Relaxed structures: TaCoNiSi3

In TaCoNiSi3, one Co atom in 4 was replaced by Mn or Au. All runs used one cell of 24 atoms, in which the atoms and the lattice relaxed.

TaCoNiSi3 (R3m), relaxed in r2SCAN+rVV10:
{"group": "R3m", "cell": {"a": 3.85, "c": 19.346}, "sites": [["Co", "3a", 0, 0, 0.5033], ["Ni", "3a", 0, 0, 0.9977], ["Si", "3a", 0, 0, 0.3734], ["Si", "3a", 0, 0, 0.622], ["Si", "3a", 0, 0, 0.8768], ["Ta", "3a", 0, 0, 0.1269]]}

Mn substituting for Co in TaCoNiSi3 (R3m), 1 in 4, relaxed in r2SCAN:
{"group": "R3m", "cell": {"a": 7.699, "c": 19.634}, "sites": [["Co", "9b", 0.1673, 0.3346, 0.8374], ["Mn", "3a", 0, 0, 0.5035], ["Ni", "3a", 0, 0, 0.9971], ["Ni", "9b", 0.0022, 0.5011, 0.9977], ["Si", "3a", 0, 0, 0.3784], ["Si", "3a", 0, 0, 0.6209], ["Si", "3a", 0, 0, 0.877], ["Si", "9b", 0.1668, 0.3336, 0.7064], ["Si", "9b", 0.1669, 0.3339, 0.2101], ["Si", "9b", 0.1678, 0.3356, 0.9532], ["Ta", "3a", 0, 0, 0.1268], ["Ta", "9b", 0.1671, 0.3343, 0.4606]]}

Mn substituting for Co in TaCoNiSi3 (R3m), 1 in 4, relaxed in PBEsol:
{"group": "R3m", "cell": {"a": 7.685, "c": 19.588}, "sites": [["Co", "9b", 0.1674, 0.3347, 0.8372], ["Mn", "3a", 0, 0, 0.5034], ["Ni", "3a", 0, 0, 0.9971], ["Ni", "9b", 0.0023, 0.5012, 0.9977], ["Si", "3a", 0, 0, 0.3786], ["Si", "3a", 0, 0, 0.6212], ["Si", "3a", 0, 0, 0.8766], ["Si", "9b", 0.1668, 0.3337, 0.707], ["Si", "9b", 0.1669, 0.3338, 0.2098], ["Si", "9b", 0.1678, 0.3356, 0.9535], ["Ta", "3a", 0, 0, 0.1265], ["Ta", "9b", 0.1672, 0.3344, 0.4604]]}

Mn substituting for Co in TaCoNiSi3 (R3m), 1 in 4, relaxed in r2SCAN+rVV10:
{"group": "R3m", "cell": {"a": 7.684, "c": 19.596}, "sites": [["Co", "9b", 0.1673, 0.3346, 0.3374], ["Mn", "3a", 0, 0, 0.0035], ["Ni", "3a", 0, 0, 0.4971], ["Ni", "9b", 0.0022, 0.5011, 0.4977], ["Si", "3a", 0, 0, 0.121], ["Si", "3a", 0, 0, 0.377], ["Si", "3a", 0, 0, 0.8783], ["Si", "9b", 0.1668, 0.3336, 0.2064], ["Si", "9b", 0.1669, 0.3339, 0.7102], ["Si", "9b", 0.1678, 0.3356, 0.4533], ["Ta", "3a", 0, 0, 0.6268], ["Ta", "9b", 0.1672, 0.3343, 0.9606]]}

Au substituting for Co in TaCoNiSi3 (R3m), 1 in 4, relaxed in r2SCAN:
{"group": "R3m", "cell": {"a": 7.696, "c": 19.67}, "sites": [["Au", "3a", 0, 0, 0.572], ["Co", "9b", 0.1677, 0.3354, 0.8314], ["Ni", "3a", 0, 0, 0.9868], ["Ni", "9b", 0.0024, 0.5012, 0.9911], ["Si", "3a", 0, 0, 0.3639], ["Si", "3a", 0, 0, 0.701], ["Si", "3a", 0, 0, 0.8639], ["Si", "9b", 0.0019, 0.501, 0.613], ["Si", "9b", 0.0167, 0.5084, 0.8696], ["Si", "9b", 0.177, 0.3541, 0.704], ["Ta", "3a", 0, 0, 0.1198], ["Ta", "9b", 0.0307, 0.5154, 0.1217]]}

Au substituting for Co in TaCoNiSi3 (R3m), 1 in 4, relaxed in PBEsol:
{"group": "R3m", "cell": {"a": 7.678, "c": 19.605}, "sites": [["Au", "3a", 0, 0, 0.9274], ["Co", "9b", 0.0015, 0.5007, 0.0023], ["Ni", "3a", 0, 0, 0.5137], ["Ni", "9b", 0.1669, 0.3338, 0.8423], ["Si", "3a", 0, 0, 0.1362], ["Si", "3a", 0, 0, 0.6369], ["Si", "3a", 0, 0, 0.7962], ["Si", "9b", 0.0223, 0.5111, 0.1292], ["Si", "9b", 0.1678, 0.3356, 0.2203], ["Si", "9b", 0.1748, 0.3496, 0.9638], ["Ta", "3a", 0, 0, 0.3803], ["Ta", "9b", 0.1827, 0.3655, 0.7119]]}

Au substituting for Co in TaCoNiSi3 (R3m), 1 in 4, relaxed in r2SCAN+rVV10:
{"group": "R3m", "cell": {"a": 7.679, "c": 19.626}, "sites": [["Au", "3a", 0, 0, 0.0723], ["Co", "9b", 0.1676, 0.3352, 0.3313], ["Ni", "3a", 0, 0, 0.4867], ["Ni", "9b", 0.0019, 0.501, 0.4911], ["Si", "3a", 0, 0, 0.2018], ["Si", "3a", 0, 0, 0.3638], ["Si", "3a", 0, 0, 0.8637], ["Si", "9b", 0.0021, 0.501, 0.113], ["Si", "9b", 0.0168, 0.5084, 0.3697], ["Si", "9b", 0.1771, 0.3543, 0.2039], ["Ta", "3a", 0, 0, 0.6197], ["Ta", "9b", 0.0316, 0.5158, 0.6217]]}
